Ac2NOCl (P3m1)

The starting structure is a calculated one from the Alexandria database (agm004992281).

The geometry is from PBEsol (our DFT code, 590 eV cutoff) under symmetry constraints. Single-point runs followed with the hybrid HSE06 (VASP) and PBEsol+SOC (VASP). Values from the machine-learned potential SevenNet-l3i5 follow a separate relaxation.

Computing times, on virtual CPUs of a shared AMD EPYC server
Method | k-points | One run
PBEsol (our DFT code) | 9×9×5 | 77 s on 1 CPU
PBEsol+SOC (VASP) | 9×9×5 | not given
r2SCAN (our DFT code) | 9×9×5 | 47 s on 1 CPU
DD-RSH-CAM (our DFT code) | 5×5×3 | 72 s on 2 CPUs
HSE06 (VASP) | 10×10×6 | not given
HSE06+BSE (VASP) | 7×7×4 | not given
SevenNet-l3i5 | n/a | under 1 s on 1 CPU
One run is the wall time to compute the 5-atom cell from scratch, at fixed geometry with those k-points, plus any analysis of its bands, orbitals and charges, which differs between methods. HSE06 (VASP) takes its exact exchange from every second k-point along each axis. One run of DD-RSH-CAM (our DFT code) leaves out the run for its permittivity. The time of a method with +BSE in its name includes its semilocal bands and screening, but not the run whose gap it borrows.

Band gap (eV): PBEsol gives 1.67, HSE06 gives 2.80, PBEsol+SOC gives 1.44
Formation energy (eV/atom): PBEsol gives −2.423, SevenNet-l3i5 gives −2.369
Volume per atom (Å³): PBEsol gives 22.59, SevenNet-l3i5 gives 23.72
Bulk modulus (GPa): PBEsol gives 65, SevenNet-l3i5 gives 37
Shear modulus (GPa): PBEsol gives 29, SevenNet-l3i5 gives 13
Debye temperature from elasticity (K): PBEsol gives 230, SevenNet-l3i5 gives 158
Highest TO phonon at Γ (cm⁻¹): PBEsol gives 489, SevenNet-l3i5 gives 420

In PBEsol the gap is indirect. The hybrid DD-RSH-CAM in our DFT code disagrees on the band gap, giving 3.51 eV. Excitons were added by the Bethe-Salpeter equation (HSE06+BSE, in VASP), on r2SCAN bands moved rigidly to the gap of HSE06. In tests, such excitons' binding energies lay 10 to 90% above those of published calculations. The ions are held still. In a polar crystal their screening weakens the real binding, at times severalfold if it is well under 1 eV. The equation's k-mesh and limited bands can put its refractive index 5% off, or 10% near the absorption edge. HSE06's gap is often 1 to 3 eV too narrow in a wide-gap crystal, and about 1 eV in a thin film, which puts the excitons too low by as much, and an index up to 15% too high. In HSE06+BSE, the lowest direct exciton's binding energy is 0.53 eV and the mean refractive index at 589 nm is 2.34. The binding energy counts from the smallest direct gap, and that exciton is dark or weak.

At 0 K, PBEsol finds no imaginary vibration at the zone centre.

The crystal is trigonal, P3m1 (No. 156), with a = 4.193 Å, c = 7.418 Å. Its sites are N 1b (1/3, 2/3, 0.077); O 1a (0, 0, 0.341); Cl 1c (2/3, 1/3, 0.688); Ac 1a (0, 0, 0.996), 1b (1/3, 2/3, 0.398).